Relaxed structures: Cr3Ta2NbC6

In Cr3Ta2NbC6, one C atom in 24 (site 5 of 6) was replaced by Si, P or Cl. All runs used one cell of 48 atoms, in which the atoms and the lattice relaxed.

Cr3Ta2NbC6 (P3m1), spin-polarized, relaxed in PBEsol:
{"group": "P3m1", "cell": {"a": 3.063, "c": 14.336}, "sites": [["C", "1a", 0, 0, 0.2612], ["C", "1a", 0, 0, 0.7463], ["C", "1b", "1/3", "2/3", 0.0827], ["C", "1b", "1/3", "2/3", 0.566], ["C", "1c", "2/3", "1/3", 0.4137], ["C", "1c", "2/3", "1/3", 0.9299], ["Cr", "1a", 0, 0, 0.0044], ["Cr", "1a", 0, 0, 0.4898], ["Cr", "1b", "1/3", "2/3", 0.3395], ["Nb", "1b", "1/3", "2/3", 0.8397], ["Ta", "1c", "2/3", "1/3", 0.1711], ["Ta", "1c", "2/3", "1/3", 0.6556]]}

Cr3Ta2NbC6 (P3m1), spin-polarized, relaxed in r2SCAN (doubtful):
{"group": "P3m1", "cell": {"a": 3.11, "c": 14.559}, "sites": [["C", "1a", 0, 0, 0.2575], ["C", "1a", 0, 0, 0.747], ["C", "1b", "1/3", "2/3", 0.0843], ["C", "1b", "1/3", "2/3", 0.5725], ["C", "1c", "2/3", "1/3", 0.415], ["C", "1c", "2/3", "1/3", 0.9258], ["Cr", "1a", 0, 0, 0.0035], ["Cr", "1a", 0, 0, 0.49], ["Cr", "1b", "1/3", "2/3", 0.3376], ["Nb", "1b", "1/3", "2/3", 0.8394], ["Ta", "1c", "2/3", "1/3", 0.1703], ["Ta", "1c", "2/3", "1/3", 0.6572]]}

Si substituting for C (site 5 of 6) in Cr3Ta2NbC6 (P3m1), 1 in 24, spin-polarized, relaxed in PBEsol:
{"group": "P3m1", "cell": {"a": 6.187, "c": 14.267}, "sites": [["C", "1a", 0, 0, 0.2536], ["C", "1b", "1/3", "2/3", 0.0696], ["C", "1b", "1/3", "2/3", 0.5719], ["C", "1c", "2/3", "1/3", 0.4339], ["C", "1c", "2/3", "1/3", 0.9141], ["C", "3d", 0.0016, 0.5008, 0.2543], ["C", "3d", 0.0033, 0.5016, 0.7417], ["C", "3d", 0.1644, 0.3289, 0.9181], ["C", "3d", 0.1655, 0.331, 0.4353], ["C", "3d", 0.3192, 0.1596, 0.599], ["C", "3d", 0.3336, 0.1668, 0.0703], ["Cr", "1a", 0, 0, 0.4969], ["Cr", "1a", 0, 0, 0.9988], ["Cr", "1c", "2/3", "1/3", 0.6541], ["Cr", "3d", 0.2011, 0.4022, 0.6637], ["Cr", "3d", 0.5004, 0.0009, 0.0006], ["Cr", "3d", 0.5065, 0.0129, 0.5099], ["Nb", "1c", "2/3", "1/3", 0.1591], ["Nb", "3d", 0.1668, 0.3337, 0.1598], ["Si", "1a", 0, 0, 0.6871], ["Ta", "1b", "1/3", "2/3", 0.3486], ["Ta", "1b", "1/3", "2/3", 0.8363], ["Ta", "3d", 0.3352, 0.1676, 0.3444], ["Ta", "3d", 0.3356, 0.1678, 0.8285]]}

Si substituting for C (site 5 of 6) in Cr3Ta2NbC6 (P3m1), 1 in 24, spin-polarized, relaxed in r2SCAN (doubtful):
{"group": "P3m1", "cell": {"a": 6.26, "c": 14.502}, "sites": [["C", "1a", 0, 0, 0.2541], ["C", "1b", "1/3", "2/3", 0.0745], ["C", "1b", "1/3", "2/3", 0.5751], ["C", "1c", "2/3", "1/3", 0.4308], ["C", "1c", "2/3", "1/3", 0.9125], ["C", "3d", 0.0001, 0.5001, 0.254], ["C", "3d", 0.0048, 0.5024, 0.7438], ["C", "3d", 0.1655, 0.3309, 0.9162], ["C", "3d", 0.1669, 0.3339, 0.4293], ["C", "3d", 0.3158, 0.1579, 0.5966], ["C", "3d", 0.3339, 0.167, 0.0751], ["Cr", "1a", 0, 0, 0.5022], ["Cr", "1a", 0, 0, 0.9969], ["Cr", "1c", "2/3", "1/3", 0.6628], ["Cr", "3d", 0.2, 0.3999, 0.6643], ["Cr", "3d", 0.5004, 0.0008, 0.9985], ["Cr", "3d", 0.5023, 0.0046, 0.5094], ["Nb", "1c", "2/3", "1/3", 0.1619], ["Nb", "3d", 0.1667, 0.3333, 0.161], ["Si", "1a", 0, 0, 0.6864], ["Ta", "1b", "1/3", "2/3", 0.3435], ["Ta", "1b", "1/3", "2/3", 0.8371], ["Ta", "3d", 0.3339, 0.1669, 0.3438], ["Ta", "3d", 0.335, 0.1675, 0.8288]]}

P substituting for C (site 5 of 6) in Cr3Ta2NbC6 (P3m1), 1 in 24, spin-polarized, relaxed in PBEsol:
{"group": "P3m1", "cell": {"a": 6.166, "c": 14.386}, "sites": [["C", "1a", 0, 0, 0.2531], ["C", "1b", "1/3", "2/3", 0.0712], ["C", "1b", "1/3", "2/3", 0.5735], ["C", "1c", "2/3", "1/3", 0.4319], ["C", "1c", "2/3", "1/3", 0.9201], ["C", "3d", 0.0005, 0.5002, 0.2533], ["C", "3d", 0.0007, 0.5003, 0.7418], ["C", "3d", 0.1654, 0.3307, 0.433], ["C", "3d", 0.1657, 0.3313, 0.9188], ["C", "3d", 0.3326, 0.1663, 0.0707], ["C", "3d", 0.3333, 0.1667, 0.591], ["Cr", "1a", 0, 0, 0.0012], ["Cr", "1a", 0, 0, 0.4992], ["Cr", "1c", "2/3", "1/3", 0.6531], ["Cr", "3d", 0.0043, 0.5021, 0.9988], ["Cr", "3d", 0.1958, 0.3915, 0.6632], ["Cr", "3d", 0.5046, 0.0092, 0.5085], ["Nb", "1c", "2/3", "1/3", 0.1583], ["Nb", "3d", 0.1671, 0.3342, 0.1605], ["P", "1a", 0, 0, 0.7114], ["Ta", "1b", "1/3", "2/3", 0.3462], ["Ta", "1b", "1/3", "2/3", 0.8337], ["Ta", "3d", 0.3341, 0.167, 0.3426], ["Ta", "3d", 0.3402, 0.1701, 0.8334]]}

P substituting for C (site 5 of 6) in Cr3Ta2NbC6 (P3m1), 1 in 24, spin-polarized, relaxed in r2SCAN (doubtful):
{"group": "P3m1", "cell": {"a": 6.263, "c": 14.615}, "sites": [["C", "1a", 0, 0, 0.2529], ["C", "1b", "1/3", "2/3", 0.0757], ["C", "1b", "1/3", "2/3", 0.5771], ["C", "1c", "2/3", "1/3", 0.4261], ["C", "1c", "2/3", "1/3", 0.921], ["C", "3d", 0.0001, 0.5001, 0.2528], ["C", "3d", 0.001, 0.5005, 0.7449], ["C", "3d", 0.1668, 0.3335, 0.9183], ["C", "3d", 0.1669, 0.3338, 0.4263], ["C", "3d", 0.3331, 0.1665, 0.076], ["C", "3d", 0.3369, 0.1685, 0.5848], ["Cr", "1a", 0, 0, 0.5057], ["Cr", "1a", 0, 0, 0.9991], ["Cr", "1c", "2/3", "1/3", 0.6603], ["Cr", "3d", 0.0016, 0.5008, 0.9989], ["Cr", "3d", 0.1827, 0.3655, 0.6574], ["Cr", "3d", 0.5032, 0.0063, 0.506], ["Nb", "1c", "2/3", "1/3", 0.1612], ["Nb", "3d", "1/6", 0.3333, 0.1602], ["P", "1a", 0, 0, 0.7291], ["Ta", "1b", "1/3", "2/3", 0.3419], ["Ta", "1b", "1/3", "2/3", 0.8326], ["Ta", "3d", 0.333, 0.1665, 0.3425], ["Ta", "3d", 0.3436, 0.1718, 0.8377]]}

Cl substituting for C (site 5 of 6) in Cr3Ta2NbC6 (P3m1), 1 in 24, spin-polarized, relaxed in PBEsol:
{"group": "P3m1", "cell": {"a": 6.174, "c": 14.439}, "sites": [["C", "1a", 0, 0, 0.2537], ["C", "1b", "1/3", "2/3", 0.0731], ["C", "1b", "1/3", "2/3", 0.5694], ["C", "1c", "2/3", "1/3", 0.4303], ["C", "1c", "2/3", "1/3", 0.9342], ["C", "3d", 0.0004, 0.5002, 0.2537], ["C", "3d", 0.1654, 0.3309, 0.4315], ["C", "3d", 0.1685, 0.3369, 0.9187], ["C", "3d", 0.3272, 0.1636, 0.587], ["C", "3d", 0.3304, 0.1652, 0.0727], ["C", "3d", 0.5017, 0.0033, 0.7387], ["Cl", "1a", 0, 0, 0.7377], ["Cr", "1a", 0, 0, 0.0058], ["Cr", "1a", 0, 0, 0.5075], ["Cr", "1c", "2/3", "1/3", 0.6805], ["Cr", "3d", 0.0097, 0.5049, 0.9989], ["Cr", "3d", 0.1826, 0.3652, 0.6393], ["Cr", "3d", 0.5105, 0.021, 0.5037], ["Nb", "1c", "2/3", "1/3", 0.1583], ["Nb", "3d", 0.1673, 0.3345, 0.161], ["Ta", "1b", "1/3", "2/3", 0.3474], ["Ta", "1b", "1/3", "2/3", 0.8188], ["Ta", "3d", 0.3335, 0.1668, 0.3436], ["Ta", "3d", 0.3569, 0.1784, 0.8456]]}

Cl substituting for C (site 5 of 6) in Cr3Ta2NbC6 (P3m1), 1 in 24, spin-polarized, relaxed in r2SCAN (doubtful):
{"group": "P3m1", "cell": {"a": 6.262, "c": 14.699}, "sites": [["C", "1a", 0, 0, 0.2524], ["C", "1b", "1/3", "2/3", 0.0757], ["C", "1b", "1/3", "2/3", 0.5785], ["C", "1c", "2/3", "1/3", 0.4266], ["C", "1c", "2/3", "1/3", 0.9289], ["C", "3d", 0.0001, 0.5001, 0.2523], ["C", "3d", 0.1668, 0.3335, 0.919], ["C", "3d", 0.1671, 0.3341, 0.4259], ["C", "3d", 0.3299, 0.1649, 0.5849], ["C", "3d", 0.332, 0.166, 0.0772], ["C", "3d", 0.5007, 0.0015, 0.7467], ["Cl", "1a", 0, 0, 0.7402], ["Cr", "1a", 0, 0, 0.5055], ["Cr", "1a", 0, 0, 0.9999], ["Cr", "1c", "2/3", "1/3", 0.6648], ["Cr", "3d", 0.0029, 0.5015, 0.9998], ["Cr", "3d", 0.1798, 0.3596, 0.6471], ["Cr", "3d", 0.5041, 0.0083, 0.5], ["Nb", "1c", "2/3", "1/3", 0.1611], ["Nb", "3d", 0.1664, 0.3328, 0.1598], ["Ta", "1b", "1/3", "2/3", 0.3407], ["Ta", "1b", "1/3", "2/3", 0.8265], ["Ta", "3d", 0.3322, 0.1661, 0.3417], ["Ta", "3d", 0.3562, 0.1781, 0.8452]]}
